Relaxed structures: W2CSi

In W2CSi, every W atom was replaced by Ti, Nb or Mo. Each began in the structure of W2CSi, and the atoms and the lattice relaxed within its symmetry.

W2CSi (Imm2), relaxed in PBEsol (our DFT code):
{"group": "Imm2", "cell": {"a": 2.958, "b": 6.593, "c": 5.148}, "sites": [["C", "2a", 0, 0, 0.3285], ["Si", "2b", 0, 0.5, 0.37], ["W", "4d", 0, 0.2835, 0.9841]]}

W2CSi (Imm2), relaxed in LDA (GPAW):
{"group": "Imm2", "cell": {"a": 2.943, "b": 6.556, "c": 5.108}, "sites": [["C", "2a", 0, 0, 0.3277], ["Si", "2b", 0, 0.5, 0.3714], ["W", "4d", 0, 0.2842, 0.9837]]}

W2CSi (Imm2), relaxed in vdW-DF2 (VASP):
{"group": "Imm2", "cell": {"a": 3.059, "b": 6.64, "c": 5.45}, "sites": [["C", "2a", 0, 0, 0.3399], ["Si", "2b", 0, 0.5, 0.3553], ["W", "4d", 0, 0.2787, 0.9857]]}

W2CSi (Imm2), relaxed in r2SCAN+rVV10+SOC (our DFT code):
{"group": "Imm2", "cell": {"a": 2.973, "b": 6.537, "c": 5.22}, "sites": [["C", "2a", 0, 0, 0.3318], ["Si", "2b", 0, 0.5, 0.3628], ["W", "4d", 0, 0.2803, 0.986]]}

W2CSi (Imm2), relaxed in HSE06 (our DFT code):
{"group": "Imm2", "cell": {"a": 2.966, "b": 6.533, "c": 5.204}, "sites": [["C", "2a", 0, 0, 0.3315], ["Si", "2b", 0, 0.5, 0.3633], ["W", "4d", 0, 0.2806, 0.9859]]}

W2CSi (Imm2), relaxed in HSE03 (our DFT code):
{"group": "Imm2", "cell": {"a": 2.967, "b": 6.545, "c": 5.204}, "sites": [["C", "2a", 0, 0, 0.3318], ["Si", "2b", 0, 0.5, 0.3639], ["W", "4d", 0, 0.2811, 0.9855]]}

Ti2CSi (Imm2), relaxed in r2SCAN (our DFT code):
{"group": "Imm2", "cell": {"a": 2.949, "b": 7.097, "c": 4.683}, "sites": [["C", "2a", 0, 0, 0.2453], ["Si", "2b", 0, 0.5, 0.4667], ["Ti", "4d", 0, 0.3101, 0.9773]]}

Ti2CSi (Imm2), relaxed in vdW-DF2 (VASP):
{"group": "Imm2", "cell": {"a": 3.006, "b": 7.246, "c": 4.757}, "sites": [["C", "2a", 0, 0, 0.2433], ["Si", "2b", 0, 0.5, 0.4676], ["Ti", "4d", 0, 0.3094, 0.9779]]}

Ti2CSi (Imm2), relaxed in r2SCAN+rVV10+SOC (our DFT code):
{"group": "Imm2", "cell": {"a": 2.945, "b": 7.086, "c": 4.672}, "sites": [["C", "2a", 0, 0, 0.2458], ["Si", "2b", 0, 0.5, 0.4661], ["Ti", "4d", 0, 0.3099, 0.9774]]}

Ti2CSi (Imm2), relaxed in HSE06 (our DFT code):
{"group": "Imm2", "cell": {"a": 2.929, "b": 7.074, "c": 4.679}, "sites": [["C", "2a", 0, 0, 0.2478], ["Si", "2b", 0, 0.5, 0.4651], ["Ti", "4d", 0, 0.3123, 0.9769]]}

Ti2CSi (Imm2), relaxed in HSE03 (our DFT code):
{"group": "Imm2", "cell": {"a": 2.932, "b": 7.075, "c": 4.679}, "sites": [["C", "2a", 0, 0, 0.2475], ["Si", "2b", 0, 0.5, 0.4653], ["Ti", "4d", 0, 0.3119, 0.9769]]}

Nb2CSi (Imm2), relaxed in PBEsol (our DFT code):
{"group": "Imm2", "cell": {"a": 3.008, "b": 7.214, "c": 4.765}, "sites": [["C", "2a", 0, 0, 0.2356], ["Nb", "4d", 0, 0.3056, 0.987], ["Si", "2b", 0, 0.5, 0.457]]}

Nb2CSi (Imm2), relaxed in vdW-DF2 (VASP):
{"group": "Imm2", "cell": {"a": 3.103, "b": 7.44, "c": 4.861}, "sites": [["C", "2a", 0, 0, 0.2297], ["Nb", "4d", 0, 0.3046, 0.9889], ["Si", "2b", 0, 0.5, 0.4591]]}

Nb2CSi (Imm2), relaxed in r2SCAN+rVV10+SOC (our DFT code):
{"group": "Imm2", "cell": {"a": 3.045, "b": 7.259, "c": 4.75}, "sites": [["C", "2a", 0, 0, 0.2327], ["Nb", "4d", 0, 0.3044, 0.9877], ["Si", "2b", 0, 0.5, 0.4586]]}

Nb2CSi (Imm2), relaxed in HSE06 (our DFT code):
{"group": "Imm2", "cell": {"a": 3.037, "b": 7.221, "c": 4.74}, "sites": [["C", "2a", 0, 0, 0.2329], ["Nb", "4d", 0, 0.3045, 0.9879], ["Si", "2b", 0, 0.5, 0.458]]}

Nb2CSi (Imm2), relaxed in HSE03 (our DFT code):
{"group": "Imm2", "cell": {"a": 3.036, "b": 7.227, "c": 4.746}, "sites": [["C", "2a", 0, 0, 0.233], ["Nb", "4d", 0, 0.3047, 0.9878], ["Si", "2b", 0, 0.5, 0.4581]]}

Mo2CSi (Imm2), relaxed in PBEsol (our DFT code):
{"group": "Imm2", "cell": {"a": 2.959, "b": 6.98, "c": 4.563}, "sites": [["C", "2a", 0, 0, 0.25], ["Mo", "4d", 0, 0.3031, 0.9838], ["Si", "2b", 0, 0.5, 0.4491]]}

Mo2CSi (Imm2), relaxed in LDA (GPAW):
{"group": "Imm2", "cell": {"a": 2.944, "b": 6.931, "c": 4.536}, "sites": [["C", "2a", 0, 0, 0.2498], ["Mo", "4d", 0, 0.3031, 0.9839], ["Si", "2b", 0, 0.5, 0.4492]]}

Mo2CSi (Imm2), relaxed in vdW-DF2 (VASP):
{"group": "Imm2", "cell": {"a": 3.043, "b": 7.214, "c": 4.687}, "sites": [["C", "2a", 0, 0, 0.2397], ["Mo", "4d", 0, 0.3032, 0.9873], ["Si", "2b", 0, 0.5, 0.4524]]}

Mo2CSi (Imm2), relaxed in r2SCAN+rVV10+SOC (our DFT code):
{"group": "Imm2", "cell": {"a": 2.975, "b": 7.019, "c": 4.559}, "sites": [["C", "2a", 0, 0, 0.2459], ["Mo", "4d", 0, 0.3029, 0.9847], ["Si", "2b", 0, 0.5, 0.4515]]}

Mo2CSi (Imm2), relaxed in HSE06 (our DFT code):
{"group": "Imm2", "cell": {"a": 2.964, "b": 6.984, "c": 4.541}, "sites": [["C", "2a", 0, 0, 0.2481], ["Mo", "4d", 0, 0.303, 0.9839], ["Si", "2b", 0, 0.5, 0.4507]]}

Mo2CSi (Imm2), relaxed in HSE03 (our DFT code):
{"group": "Imm2", "cell": {"a": 2.965, "b": 6.989, "c": 4.545}, "sites": [["C", "2a", 0, 0, 0.2479], ["Mo", "4d", 0, 0.303, 0.984], ["Si", "2b", 0, 0.5, 0.4507]]}

Nb2CSi (Imm2), held on the lattice of W2CSi, relaxed in r2SCAN (our DFT code):
{"group": "Imm2", "cell": {"a": 2.98, "b": 6.539, "c": 5.246}, "sites": [["C", "2a", 0, 0, 0.2317], ["Nb", "4d", 0, 0.3053, 0.9841], ["Si", "2b", 0, 0.5, 0.4667]]}

Nb2CSi (Imm2), held on the lattice of W2CSi, relaxed in PBEsol (our DFT code):
{"group": "Imm2", "cell": {"a": 2.958, "b": 6.593, "c": 5.149}, "sites": [["C", "2a", 0, 0, 0.2339], ["Nb", "4d", 0, 0.3058, 0.9864], ["Si", "2b", 0, 0.5, 0.46]]}

Nb2CSi (Imm2), held on the lattice of W2CSi, relaxed in vdW-DF2 (VASP):
{"group": "Imm2", "cell": {"a": 3.059, "b": 6.644, "c": 5.447}, "sites": [["C", "2a", 0, 0, 0.2371], ["Nb", "4d", 0, 0.3034, 0.9806], ["Si", "2b", 0, 0.5, 0.4684]]}

Nb2CSi (Imm2), held on the lattice of W2CSi, relaxed in r2SCAN+rVV10+SOC (our DFT code):
{"group": "Imm2", "cell": {"a": 2.973, "b": 6.536, "c": 5.221}, "sites": [["C", "2a", 0, 0, 0.2319], ["Nb", "4d", 0, 0.3053, 0.985], ["Si", "2b", 0, 0.5, 0.4648]]}

Nb2CSi (Imm2), held on the lattice of W2CSi, relaxed in HSE06 (our DFT code):
{"group": "Imm2", "cell": {"a": 2.966, "b": 6.531, "c": 5.206}, "sites": [["C", "2a", 0, 0, 0.2327], ["Nb", "4d", 0, 0.3052, 0.9838], ["Si", "2b", 0, 0.5, 0.4662]]}

Nb2CSi (Imm2), held on the lattice of W2CSi, relaxed in HSE03 (our DFT code):
{"group": "Imm2", "cell": {"a": 2.967, "b": 6.542, "c": 5.206}, "sites": [["C", "2a", 0, 0, 0.2327], ["Nb", "4d", 0, 0.3054, 0.984], ["Si", "2b", 0, 0.5, 0.466]]}
